Relaxed structures: NbN

Films of NbN with (11-20) faces were cut to different thicknesses. Each has the bulk's composition, and bare surfaces. The in-plane lattice was held at the bulk's, and all atoms relaxed.

The (11-20) surface of NbN (P63/mmc), 4.5 Å film, relaxed in PBE:
12
Lattice="5.5671 0 0 0 5.1679 0 0 0 15.9837" pbc="T T F"
N 0 2.584 6.525
N 2.784 2.584 6.525
Nb 4.175 1.147 6.637
Nb 1.392 4.021 6.637
N 0 0 7.992
N 2.784 0 7.992
Nb 1.392 1.575 7.992
Nb 4.175 3.593 7.992
Nb 4.175 1.147 9.347
Nb 1.392 4.021 9.347
N 0 2.584 9.459
N 2.784 2.584 9.459

The (11-20) surface of NbN (P63/mmc), 6.0 Å film, relaxed in PBE:
16
Lattice="5.5671 0 0 0 5.1679 0 0 0 17.4756" pbc="T T F"
N 0 2.584 6.542
N 2.784 2.584 6.542
Nb 4.175 1.129 6.626
Nb 1.392 4.039 6.626
N 0 0 7.949
N 2.784 0 7.949
Nb 1.392 1.622 7.962
Nb 4.175 3.546 7.962
Nb 4.175 0.962 9.514
N 0 2.584 9.527
N 2.784 2.584 9.527
Nb 1.392 4.206 9.514
Nb 1.392 1.455 10.849
Nb 4.175 3.713 10.849
N 0 0 10.934
N 2.784 0 10.934

The (11-20) surface of NbN (P63/mmc), 7.5 Å film, relaxed in PBE:
20
Lattice="5.5671 0 0 0 5.1679 0 0 0 18.9674" pbc="T T F"
N 0 2.584 6.525
N 2.784 2.584 6.525
Nb 4.175 1.118 6.606
Nb 1.392 4.05 6.606
N 0 0 7.974
N 2.784 0 7.974
Nb 1.392 1.646 7.963
Nb 4.175 3.522 7.963
Nb 4.175 0.89 9.484
N 0 2.584 9.484
N 2.784 2.584 9.484
Nb 1.392 4.278 9.484
N 0 0 10.994
N 2.784 0 10.994
Nb 1.392 1.646 11.004
Nb 4.175 3.522 11.004
Nb 4.175 1.118 12.361
N 0 2.584 12.443
N 2.784 2.584 12.443
Nb 1.392 4.05 12.361

The (11-20) surface of NbN (P63/mmc), 9.0 Å film, relaxed in PBE:
24
Lattice="5.5671 0 0 0 5.1679 0 0 0 20.4593" pbc="T T F"
N 0 2.584 6.52
N 2.784 2.584 6.52
Nb 4.175 1.116 6.615
Nb 1.392 4.052 6.615
N 0 0 7.971
N 2.784 0 7.971
Nb 1.392 1.642 7.951
Nb 4.175 3.526 7.951
Nb 4.175 0.899 9.487
N 0 2.584 9.498
N 2.784 2.584 9.498
Nb 1.392 4.269 9.487
N 0 0 10.961
N 2.784 0 10.961
Nb 1.392 1.685 10.972
Nb 4.175 3.483 10.972
Nb 4.175 0.942 12.509
N 0 2.584 12.488
N 2.784 2.584 12.488
Nb 1.392 4.226 12.509
Nb 1.392 1.468 13.844
Nb 4.175 3.7 13.844
N 0 0 13.94
N 2.784 0 13.94
